Relaxed structures: BaRh3Sn2

In BaRh3Sn2, every Sn atom was replaced by Ge, Cd or Pb. Each began in the structure of BaRh3Sn2, and the atoms and the lattice relaxed within its symmetry.

BaRh3Sn2 (P6/mmm), relaxed in AM05 (VASP):
{"group": "P6/mmm", "cell": {"a": 5.981, "c": 3.964}, "sites": [["Ba", "1a", 0, 0, 0], ["Rh", "3g", 0, 0.5, 0.5], ["Sn", "2c", "1/3", "2/3", 0]]}

BaRh3Ge2 (P6/mmm), relaxed in r2SCAN (our DFT code):
{"group": "P6/mmm", "cell": {"a": 5.886, "c": 3.66}, "sites": [["Ba", "1a", 0, 0, 0], ["Ge", "2c", "1/3", "2/3", 0], ["Rh", "3g", 0, 0.5, 0.5]]}

BaRh3Ge2 (P6/mmm), relaxed in PBEsol (our DFT code):
{"group": "P6/mmm", "cell": {"a": 5.809, "c": 3.667}, "sites": [["Ba", "1a", 0, 0, 0], ["Ge", "2c", "1/3", "2/3", 0], ["Rh", "3g", 0, 0.5, 0.5]]}

BaRh3Ge2 (P6/mmm), relaxed in AM05 (VASP):
{"group": "P6/mmm", "cell": {"a": 5.806, "c": 3.667}, "sites": [["Ba", "1a", 0, 0, 0], ["Ge", "2c", "1/3", "2/3", 0], ["Rh", "3g", 0, 0.5, 0.5]]}

BaRh3Ge2 (P6/mmm), relaxed in r2SCAN+SOC (our DFT code):
{"group": "P6/mmm", "cell": {"a": 5.885, "c": 3.661}, "sites": [["Ba", "1a", 0, 0, 0], ["Ge", "2c", "1/3", "2/3", 0], ["Rh", "3g", 0, 0.5, 0.5]]}

BaRh3Cd2 (P6/mmm), relaxed in PBEsol (our DFT code):
{"group": "P6/mmm", "cell": {"a": 5.65, "c": 4.316}, "sites": [["Ba", "1a", 0, 0, 0], ["Cd", "2c", "1/3", "2/3", 0], ["Rh", "3g", 0, 0.5, 0.5]]}

BaRh3Cd2 (P6/mmm), relaxed in AM05 (VASP):
{"group": "P6/mmm", "cell": {"a": 5.651, "c": 4.332}, "sites": [["Ba", "1a", 0, 0, 0], ["Cd", "2c", "1/3", "2/3", 0], ["Rh", "3g", 0, 0.5, 0.5]]}

BaRh3Cd2 (P6/mmm), relaxed in r2SCAN+SOC (our DFT code):
{"group": "P6/mmm", "cell": {"a": 5.733, "c": 4.32}, "sites": [["Ba", "1a", 0, 0, 0], ["Cd", "2c", "1/3", "2/3", 0], ["Rh", "3g", 0, 0.5, 0.5]]}

BaRh3Pb2 (P6/mmm), unstable to distortion according to a learned potential, relaxed in AM05 (VASP):
{"group": "P6/mmm", "cell": {"a": 6.034, "c": 4.084}, "sites": [["Ba", "1a", 0, 0, 0], ["Pb", "2c", "1/3", "2/3", 0], ["Rh", "3g", 0, 0.5, 0.5]]}

BaRh3Pb2 (P6/mmm), unstable to distortion according to a learned potential, relaxed in r2SCAN+SOC (our DFT code):
{"group": "P6/mmm", "cell": {"a": 6.118, "c": 4.107}, "sites": [["Ba", "1a", 0, 0, 0], ["Pb", "2c", "1/3", "2/3", 0], ["Rh", "3g", 0, 0.5, 0.5]]}

BaRh3Pb2 (P6/mmm), held on the lattice of BaRh3Sn2, relaxed in r2SCAN (our DFT code):
{"group": "P6/mmm", "cell": {"a": 6.077, "c": 3.964}, "sites": [["Ba", "1a", 0, 0, 0], ["Pb", "2c", "1/3", "2/3", 0], ["Rh", "3g", 0, 0.5, 0.5]]}

BaRh3Pb2 (P6/mmm), held on the lattice of BaRh3Sn2, relaxed in PBEsol (our DFT code):
{"group": "P6/mmm", "cell": {"a": 5.983, "c": 3.98}, "sites": [["Ba", "1a", 0, 0, 0], ["Pb", "2c", "1/3", "2/3", 0], ["Rh", "3g", 0, 0.5, 0.5]]}

BaRh3Pb2 (P6/mmm), held on the lattice of BaRh3Sn2, relaxed in AM05 (VASP):
{"group": "P6/mmm", "cell": {"a": 5.981, "c": 3.964}, "sites": [["Ba", "1a", 0, 0, 0], ["Pb", "2c", "1/3", "2/3", 0], ["Rh", "3g", 0, 0.5, 0.5]]}

BaRh3Pb2 (P6/mmm), held on the lattice of BaRh3Sn2, relaxed in r2SCAN+SOC (our DFT code):
{"group": "P6/mmm", "cell": {"a": 6.077, "c": 3.963}, "sites": [["Ba", "1a", 0, 0, 0], ["Pb", "2c", "1/3", "2/3", 0], ["Rh", "3g", 0, 0.5, 0.5]]}
